Relaxed structures: Ca6S5Se

A uniaxial stress strained Ca6S5Se along [100]. Positive strain is tensile. Indices refer to the conventional cell of the ordered crystal (C2/m). On the cubic axes of the simpler crystal in which S and Se aren't told apart, [100] is of the type <211>. The atoms and the rest of the lattice relaxed, so that the only stress is the imposed one.

Ca6S5Se (C2/m), relaxed in vdW-DF3-opt2 (Quantum ESPRESSO):
{"group": "C2/m", "cell": {"a": 6.976, "b": 12.082, "c": 6.975, "beta": 109.48}, "sites": [["Ca", "4i", 0.245, 0.5, 0.2535], ["Ca", "8j", 0.2459, 0.3302, 0.7473], ["S", "2d", 0, 0.5, 0.5], ["S", "4g", 0, 0.3334, 0], ["S", "4h", 0, 0.1658, 0.5], ["Se", "2a", 0, 0, 0]]}

Ca6S5Se (C2/m), relaxed in LDA (CP2K):
{"group": "C2/m", "cell": {"a": 6.898, "b": 11.946, "c": 6.897, "beta": 109.48}, "sites": [["Ca", "4i", 0.2453, 0.5, 0.2533], ["Ca", "8j", 0.2462, 0.3304, 0.7475], ["S", "2d", 0, 0.5, 0.5], ["S", "4g", 0, 0.3333, 0], ["S", "4h", 0, 0.1657, 0.5], ["Se", "2a", 0, 0, 0]]}

Ca6S5Se (C2/m), -1% uniaxial strain along [100], relaxed in r2SCAN (our DFT code):
{"group": "C2/m", "cell": {"a": 6.956, "b": 12.193, "c": 7.04, "beta": 109.38}, "sites": [["Ca", "4i", 0.2452, 0.5, 0.2535], ["Ca", "8j", 0.2462, 0.3303, 0.7475], ["S", "2d", 0, 0.5, 0.5], ["S", "4g", 0, 0.3334, 0], ["S", "4h", 0, 0.1661, 0.5], ["Se", "2a", 0, 0, 0]]}

Ca6S5Se (C2/m), -1% uniaxial strain along [100], relaxed in PBEsol (our DFT code):
{"group": "C2/m", "cell": {"a": 6.879, "b": 12.059, "c": 6.964, "beta": 109.4}, "sites": [["Ca", "4i", 0.245, 0.5, 0.2535], ["Ca", "8j", 0.246, 0.3302, 0.7473], ["S", "2d", 0, 0.5, 0.5], ["S", "4g", 0, "1/3", 0], ["S", "4h", 0, 0.1658, 0.5], ["Se", "2a", 0, 0, 0]]}

Ca6S5Se (C2/m), -1% uniaxial strain along [100], relaxed in vdW-DF3-opt2 (Quantum ESPRESSO):
{"group": "C2/m", "cell": {"a": 6.907, "b": 12.107, "c": 6.992, "beta": 109.41}, "sites": [["Ca", "4i", 0.2449, 0.5, 0.2535], ["Ca", "8j", 0.246, 0.3302, 0.7473], ["S", "2d", 0, 0.5, 0.5], ["S", "4g", 0, 0.3333, 0], ["S", "4h", 0, 0.1658, 0.5], ["Se", "2a", 0, 0, 0]]}

Ca6S5Se (C2/m), -1% uniaxial strain along [100], relaxed in LDA (CP2K):
{"group": "C2/m", "cell": {"a": 6.829, "b": 11.971, "c": 6.914, "beta": 109.41}, "sites": [["Ca", "4i", 0.2453, 0.5, 0.2533], ["Ca", "8j", 0.2463, 0.3304, 0.7475], ["S", "2d", 0, 0.5, 0.5], ["S", "4g", 0, 0.3333, 0], ["S", "4h", 0, 0.1657, 0.5], ["Se", "2a", 0, 0, 0]]}

Ca6S5Se (C2/m), -2% uniaxial strain along [100], relaxed in r2SCAN (our DFT code):
{"group": "C2/m", "cell": {"a": 6.886, "b": 12.22, "c": 7.056, "beta": 109.31}, "sites": [["Ca", "4i", 0.2451, 0.5, 0.2535], ["Ca", "8j", 0.2463, 0.3303, 0.7475], ["S", "2d", 0, 0.5, 0.5], ["S", "4g", 0, 0.3333, 0], ["S", "4h", 0, 0.166, 0.5], ["Se", "2a", 0, 0, 0]]}

Ca6S5Se (C2/m), -2% uniaxial strain along [100], relaxed in PBEsol (our DFT code):
{"group": "C2/m", "cell": {"a": 6.81, "b": 12.087, "c": 6.982, "beta": 109.35}, "sites": [["Ca", "4i", 0.2449, 0.5, 0.2534], ["Ca", "8j", 0.2461, 0.3302, 0.7473], ["S", "2d", 0, 0.5, 0.5], ["S", "4g", 0, 0.3333, 0], ["S", "4h", 0, 0.1658, 0.5], ["Se", "2a", 0, 0, 0]]}

Ca6S5Se (C2/m), -2% uniaxial strain along [100], relaxed in vdW-DF3-opt2 (Quantum ESPRESSO):
{"group": "C2/m", "cell": {"a": 6.837, "b": 12.134, "c": 7.011, "beta": 109.36}, "sites": [["Ca", "4i", 0.2449, 0.5, 0.2535], ["Ca", "8j", 0.2461, 0.3302, 0.7473], ["S", "2d", 0, 0.5, 0.5], ["S", "4g", 0, 0.3333, 0], ["S", "4h", 0, 0.1658, 0.5], ["Se", "2a", 0, 0, 0]]}

Ca6S5Se (C2/m), -2% uniaxial strain along [100], relaxed in LDA (CP2K):
{"group": "C2/m", "cell": {"a": 6.76, "b": 11.997, "c": 6.932, "beta": 109.36}, "sites": [["Ca", "4i", 0.2452, 0.5, 0.2532], ["Ca", "8j", 0.2463, 0.3304, 0.7475], ["S", "2d", 0, 0.5, 0.5], ["S", "4g", 0, 0.3333, 0], ["S", "4h", 0, 0.1657, 0.5], ["Se", "2a", 0, 0, 0]]}

Ca6S5Se (C2/m), -3% uniaxial strain along [100], relaxed in r2SCAN (our DFT code):
{"group": "C2/m", "cell": {"a": 6.816, "b": 12.25, "c": 7.074, "beta": 109.28}, "sites": [["Ca", "4i", 0.2451, 0.5, 0.2535], ["Ca", "8j", 0.2464, 0.3303, 0.7475], ["S", "2d", 0, 0.5, 0.5], ["S", "4g", 0, 0.3333, 0], ["S", "4h", 0, 0.166, 0.5], ["Se", "2a", 0, 0, 0]]}

Ca6S5Se (C2/m), -3% uniaxial strain along [100], relaxed in PBEsol (our DFT code):
{"group": "C2/m", "cell": {"a": 6.74, "b": 12.116, "c": 7.002, "beta": 109.32}, "sites": [["Ca", "4i", 0.2449, 0.5, 0.2534], ["Ca", "8j", 0.2462, 0.3302, 0.7473], ["S", "2d", 0, 0.5, 0.5], ["S", "4g", 0, 0.3333, 0], ["S", "4h", 0, 0.1658, 0.5], ["Se", "2a", 0, 0, 0]]}

Ca6S5Se (C2/m), -3% uniaxial strain along [100], relaxed in vdW-DF3-opt2 (Quantum ESPRESSO):
{"group": "C2/m", "cell": {"a": 6.767, "b": 12.163, "c": 7.03, "beta": 109.34}, "sites": [["Ca", "4i", 0.2448, 0.5, 0.2534], ["Ca", "8j", 0.2462, 0.3302, 0.7473], ["S", "2d", 0, 0.5, 0.5], ["S", "4g", 0, 0.3333, 0], ["S", "4h", 0, 0.1658, 0.5], ["Se", "2a", 0, 0, 0]]}

Ca6S5Se (C2/m), -3% uniaxial strain along [100], relaxed in LDA (CP2K):
{"group": "C2/m", "cell": {"a": 6.691, "b": 12.026, "c": 6.952, "beta": 109.35}, "sites": [["Ca", "4i", 0.2452, 0.5, 0.2532], ["Ca", "8j", 0.2464, 0.3304, 0.7474], ["S", "2d", 0, 0.5, 0.5], ["S", "4g", 0, 0.3332, 0], ["S", "4h", 0, 0.1657, 0.5], ["Se", "2a", 0, 0, 0]]}

Ca6S5Se (C2/m), -3% uniaxial strain along [100], other dimensions held, relaxed in r2SCAN (our DFT code):
{"group": "C2/m", "cell": {"a": 6.816, "b": 12.17, "c": 7.002, "beta": 108.94}, "sites": [["Ca", "4i", 0.2451, 0.5, 0.2534], ["Ca", "8j", 0.2463, 0.3303, 0.7475], ["S", "2d", 0, 0.5, 0.5], ["S", "4g", 0, 0.3333, 0], ["S", "4h", 0, 0.1659, 0.5], ["Se", "2a", 0, 0, 0]]}

Ca6S5Se (C2/m), -3% uniaxial strain along [100], other dimensions held, relaxed in PBEsol (our DFT code):
{"group": "C2/m", "cell": {"a": 6.74, "b": 12.034, "c": 6.924, "beta": 108.94}, "sites": [["Ca", "4i", 0.2449, 0.5, 0.2534], ["Ca", "8j", 0.2462, 0.3302, 0.7473], ["S", "2d", 0, 0.5, 0.5], ["S", "4g", 0, 0.3333, 0], ["S", "4h", 0, 0.1657, 0.5], ["Se", "2a", 0, 0, 0]]}

Ca6S5Se (C2/m), -3% uniaxial strain along [100], other dimensions held, relaxed in vdW-DF3-opt2 (Quantum ESPRESSO):
{"group": "C2/m", "cell": {"a": 6.767, "b": 12.083, "c": 6.952, "beta": 108.94}, "sites": [["Ca", "4i", 0.2448, 0.5, 0.2534], ["Ca", "8j", 0.2461, 0.3302, 0.7472], ["S", "2d", 0, 0.5, 0.5], ["S", "4g", 0, 0.3333, 0], ["S", "4h", 0, 0.1657, 0.5], ["Se", "2a", 0, 0, 0]]}

Ca6S5Se (C2/m), -3% uniaxial strain along [100], other dimensions held, relaxed in LDA (CP2K):
{"group": "C2/m", "cell": {"a": 6.691, "b": 11.947, "c": 6.875, "beta": 108.94}, "sites": [["Ca", "4i", 0.2452, 0.5, 0.2531], ["Ca", "8j", 0.2464, 0.3304, 0.7474], ["S", "2d", 0, 0.5, 0.5], ["S", "4g", 0, 0.3333, 0], ["S", "4h", 0, 0.1656, 0.5], ["Se", "2a", 0, 0, 0]]}
